Relaxed structures: NbAl3

In NbAl3, one Al atom in 27 (site 1 of 2) was replaced by Mg, Pd or Bi. All runs used one cell of 36 atoms, in which the atoms and the lattice relaxed.

NbAl3 (I4/mmm), relaxed in r2SCAN+SOC:
{"group": "I4/mmm", "cell": {"a": 3.834, "c": 8.576}, "sites": [["Al", "2b", 0, 0, 0.5], ["Al", "4d", 0, 0.5, 0.25], ["Nb", "2a", 0, 0, 0]]}

Mg substituting for Al (site 1 of 2) in NbAl3 (I4/mmm), 1 in 27, relaxed in r2SCAN:
{"group": "I4/mmm", "cell": {"a": 11.536, "c": 8.592}, "sites": [["Al", "4d", 0, 0.5, 0.25], ["Al", "8h", 0.1661, 0.1661, 0.5], ["Al", "8i", 0, 0.3324, 0], ["Al", "16k", 0.1666, 0.3334, 0.25], ["Al", "16n", 0, 0.1674, 0.2492], ["Mg", "2a", 0, 0, 0], ["Nb", "2b", 0, 0, 0.5], ["Nb", "8h", 0.1701, 0.1701, 0], ["Nb", "8j", 0, 0.3336, 0.5]]}

Mg substituting for Al (site 1 of 2) in NbAl3 (I4/mmm), 1 in 27, relaxed in PBEsol:
{"group": "I4/mmm", "cell": {"a": 11.506, "c": 8.576}, "sites": [["Al", "4d", 0, 0.5, 0.25], ["Al", "8h", 0.166, 0.166, 0], ["Al", "8j", 0, 0.3324, 0.5], ["Al", "16k", 0.1666, 0.3334, 0.25], ["Al", "16n", 0, 0.1674, 0.2509], ["Mg", "2b", 0, 0, 0.5], ["Nb", "2a", 0, 0, 0], ["Nb", "8h", 0.1701, 0.1701, 0.5], ["Nb", "8i", 0, 0.3336, 0]]}

Mg substituting for Al (site 1 of 2) in NbAl3 (I4/mmm), 1 in 27, relaxed in r2SCAN+SOC:
{"group": "I4/mmm", "cell": {"a": 11.536, "c": 8.592}, "sites": [["Al", "4d", 0, 0.5, 0.25], ["Al", "8h", 0.1661, 0.1661, 0], ["Al", "8j", 0, 0.3324, 0.5], ["Al", "16k", 0.1666, 0.3334, 0.25], ["Al", "16n", 0, 0.1674, 0.2508], ["Mg", "2b", 0, 0, 0.5], ["Nb", "2a", 0, 0, 0], ["Nb", "8h", 0.1701, 0.1701, 0.5], ["Nb", "8i", 0, 0.3336, 0]]}

Mg substituting for Al (site 1 of 2) in NbAl3 (I4/mmm), 1 in 27, relaxed in HSE06:
{"group": "I4/mmm", "cell": {"a": 11.516, "c": 8.6}, "sites": [["Al", "4d", 0, 0.5, 0.25], ["Al", "8h", 0.1661, 0.1661, 0], ["Al", "8j", 0, 0.3324, 0.5], ["Al", "16k", 0.1666, 0.3334, 0.25], ["Al", "16n", 0, 0.1674, 0.251], ["Mg", "2b", 0, 0, 0.5], ["Nb", "2a", 0, 0, 0], ["Nb", "8h", 0.1702, 0.1702, 0.5], ["Nb", "8i", 0, 0.3336, 0]]}

Mg substituting for Al (site 1 of 2) in NbAl3 (I4/mmm), 1 in 27, relaxed in HISS:
{"group": "I4/mmm", "cell": {"a": 11.487, "c": 8.576}, "sites": [["Al", "4d", 0, 0.5, 0.25], ["Al", "8h", 0.1661, 0.1661, 0], ["Al", "8j", 0, 0.3324, 0.5], ["Al", "16k", 0.1666, 0.3333, 0.25], ["Al", "16n", 0, 0.1674, 0.2509], ["Mg", "2b", 0, 0, 0.5], ["Nb", "2a", 0, 0, 0], ["Nb", "8h", 0.1701, 0.1701, 0.5], ["Nb", "8i", 0, 0.3336, 0]]}

Pd substituting for Al (site 1 of 2) in NbAl3 (I4/mmm), 1 in 27, relaxed in r2SCAN:
{"group": "I4/mmm", "cell": {"a": 11.525, "c": 8.578}, "sites": [["Al", "4d", 0, 0.5, 0.25], ["Al", "8h", 0.1643, 0.1643, 0], ["Al", "8j", 0, 0.3323, 0.5], ["Al", "16k", 0.1665, 0.3335, 0.25], ["Al", "16n", 0, 0.1652, 0.2564], ["Nb", "2a", 0, 0, 0], ["Nb", "8h", 0.1717, 0.1717, 0.5], ["Nb", "8i", 0, 0.334, 0], ["Pd", "2b", 0, 0, 0.5]]}

Pd substituting for Al (site 1 of 2) in NbAl3 (I4/mmm), 1 in 27, relaxed in PBEsol:
{"group": "I4/mmm", "cell": {"a": 11.494, "c": 8.56}, "sites": [["Al", "4d", 0, 0.5, 0.25], ["Al", "8h", 0.1642, 0.1642, 0.5], ["Al", "8i", 0, 0.3324, 0], ["Al", "16k", 0.1665, 0.3335, 0.25], ["Al", "16n", 0, 0.165, 0.2429], ["Nb", "2b", 0, 0, 0.5], ["Nb", "8h", 0.1717, 0.1717, 0], ["Nb", "8j", 0, 0.334, 0.5], ["Pd", "2a", 0, 0, 0]]}

Pd substituting for Al (site 1 of 2) in NbAl3 (I4/mmm), 1 in 27, relaxed in r2SCAN+SOC:
{"group": "I4/mmm", "cell": {"a": 11.525, "c": 8.578}, "sites": [["Al", "4d", 0, 0.5, 0.25], ["Al", "8h", 0.1643, 0.1643, 0], ["Al", "8j", 0, 0.3323, 0.5], ["Al", "16k", 0.1665, 0.3335, 0.25], ["Al", "16n", 0, 0.1652, 0.2565], ["Nb", "2a", 0, 0, 0], ["Nb", "8h", 0.1717, 0.1717, 0.5], ["Nb", "8i", 0, 0.3339, 0], ["Pd", "2b", 0, 0, 0.5]]}

Pd substituting for Al (site 1 of 2) in NbAl3 (I4/mmm), 1 in 27, relaxed in HSE06:
{"group": "I4/mmm", "cell": {"a": 11.504, "c": 8.591}, "sites": [["Al", "4d", 0, 0.5, 0.25], ["Al", "8h", 0.1641, 0.1641, 0], ["Al", "8j", 0, 0.3322, 0.5], ["Al", "16k", 0.1665, 0.3335, 0.25], ["Al", "16n", 0, 0.165, 0.257], ["Nb", "2a", 0, 0, 0], ["Nb", "8h", 0.172, 0.172, 0.5], ["Nb", "8i", 0, 0.3341, 0], ["Pd", "2b", 0, 0, 0.5]]}

Pd substituting for Al (site 1 of 2) in NbAl3 (I4/mmm), 1 in 27, relaxed in HISS:
{"group": "I4/mmm", "cell": {"a": 11.475, "c": 8.568}, "sites": [["Al", "4d", 0, 0.5, 0.25], ["Al", "8h", 0.1641, 0.1641, 0.5], ["Al", "8i", 0, 0.3322, 0], ["Al", "16k", 0.1665, 0.3335, 0.25], ["Al", "16n", 0, 0.1651, 0.2432], ["Nb", "2b", 0, 0, 0.5], ["Nb", "8h", 0.172, 0.172, 0], ["Nb", "8j", 0, 0.3341, 0.5], ["Pd", "2a", 0, 0, 0]]}

Bi substituting for Al (site 1 of 2) in NbAl3 (I4/mmm), 1 in 27, relaxed in r2SCAN:
{"group": "I4/mmm", "cell": {"a": 11.593, "c": 8.629}, "sites": [["Al", "4d", 0, 0.5, 0.25], ["Al", "8h", 0.1662, 0.1662, 0], ["Al", "8j", 0, 0.3339, 0.5], ["Al", "16k", 0.1668, 0.3332, 0.25], ["Al", "16n", 0, 0.171, 0.2424], ["Bi", "2b", 0, 0, 0.5], ["Nb", "2a", 0, 0, 0], ["Nb", "8h", 0.1697, 0.1697, 0.5], ["Nb", "8i", 0, 0.3336, 0]]}

Bi substituting for Al (site 1 of 2) in NbAl3 (I4/mmm), 1 in 27, relaxed in PBEsol:
{"group": "I4/mmm", "cell": {"a": 11.559, "c": 8.62}, "sites": [["Al", "4d", 0, 0.5, 0.25], ["Al", "8h", 0.1662, 0.1662, 0.5], ["Al", "8i", 0, 0.3338, 0], ["Al", "16k", 0.1668, 0.3332, 0.25], ["Al", "16n", 0, 0.1708, 0.2574], ["Bi", "2a", 0, 0, 0], ["Nb", "2b", 0, 0, 0.5], ["Nb", "8h", 0.1699, 0.1699, 0], ["Nb", "8j", 0, 0.3336, 0.5]]}

Bi substituting for Al (site 1 of 2) in NbAl3 (I4/mmm), 1 in 27, relaxed in r2SCAN+SOC:
{"group": "I4/mmm", "cell": {"a": 11.592, "c": 8.632}, "sites": [["Al", "4d", 0, 0.5, 0.25], ["Al", "8h", 0.1662, 0.1662, 0], ["Al", "8j", 0, 0.3337, 0.5], ["Al", "16k", 0.1668, 0.3332, 0.25], ["Al", "16n", 0, 0.171, 0.2424], ["Bi", "2b", 0, 0, 0.5], ["Nb", "2a", 0, 0, 0], ["Nb", "8h", 0.1699, 0.1699, 0.5], ["Nb", "8i", 0, 0.3337, 0]]}

Bi substituting for Al (site 1 of 2) in NbAl3 (I4/mmm), 1 in 27, relaxed in HSE06:
{"group": "I4/mmm", "cell": {"a": 11.569, "c": 8.637}, "sites": [["Al", "4d", 0, 0.5, 0.25], ["Al", "8h", 0.1663, 0.1663, 0], ["Al", "8j", 0, 0.334, 0.5], ["Al", "16k", 0.1668, 0.3332, 0.25], ["Al", "16n", 0, 0.1708, 0.2425], ["Bi", "2b", 0, 0, 0.5], ["Nb", "2a", 0, 0, 0], ["Nb", "8h", 0.1695, 0.1695, 0.5], ["Nb", "8i", 0, 0.3335, 0]]}

Bi substituting for Al (site 1 of 2) in NbAl3 (I4/mmm), 1 in 27, relaxed in HISS:
{"group": "I4/mmm", "cell": {"a": 11.541, "c": 8.607}, "sites": [["Al", "4d", 0, 0.5, 0.25], ["Al", "8h", 0.1663, 0.1663, 0], ["Al", "8j", 0, 0.334, 0.5], ["Al", "16k", 0.1668, 0.3332, 0.25], ["Al", "16n", 0, 0.1708, 0.2425], ["Bi", "2b", 0, 0, 0.5], ["Nb", "2a", 0, 0, 0], ["Nb", "8h", 0.1693, 0.1693, 0.5], ["Nb", "8i", 0, 0.3335, 0]]}
